Relaxed structures: HCoOCl

In HCoOCl, the Co atoms lie in (0001) planes, which were taken in a repeating sequence of four. The spins within a plane were started parallel, and those of the four planes either along one axis (parallel, up-down-up-down or up-up-down-down), or as a flat spiral that turns by 90° from each plane to the next. The other atoms began with no moment. Indices refer to the conventional cell of the ordered crystal (P63mc). All orders share one cell of 16 atoms and one k-mesh, with the lattice and the atoms held as they relaxed with parallel spins. The moments' sizes were free. In “90° spiral” their directions were free too, and the other orders were computed with collinear spins.

HCoOCl (P63mc), spins parallel, relaxed in PBEsol (VASP) (doubtful):
{"group": "P6_3mc", "cell": {"a": 3.277, "c": 10.281}, "sites": [["Cl", "2b", "1/3", "2/3", 0.6515], ["Co", "2b", "1/3", "2/3", 0.0024], ["H", "2a", 0, 0, 0.326], ["O", "2a", 0, 0, 0.4219]]}

HCoOCl (P63mc), spins parallel, relaxed in AM05 (Quantum ESPRESSO):
{"group": "P6_3mc", "cell": {"a": 3.238, "c": 10.929}, "sites": [["Cl", "2b", "1/3", "2/3", 0.3575], ["Co", "2b", "1/3", "2/3", 0.9935], ["H", "2a", 0, 0, 0.1689], ["O", "2a", 0, 0, 0.0783]]}

HCoOCl (P63mc), spins up-down-up-down, relaxed in PBEsol (VASP) (doubtful):
{"group": "P6_3mc", "cell": {"a": 3.277, "c": 10.281}, "sites": [["Cl", "2b", "1/3", "2/3", 0.6515], ["Co", "2b", "1/3", "2/3", 0.0024], ["H", "2a", 0, 0, 0.326], ["O", "2a", 0, 0, 0.4219]]}

HCoOCl (P63mc), spins up-down-up-down, relaxed in AM05 (Quantum ESPRESSO):
{"group": "P6_3mc", "cell": {"a": 3.238, "c": 10.929}, "sites": [["Cl", "2b", "1/3", "2/3", 0.3575], ["Co", "2b", "1/3", "2/3", 0.9935], ["H", "2a", 0, 0, 0.1689], ["O", "2a", 0, 0, 0.0783]]}
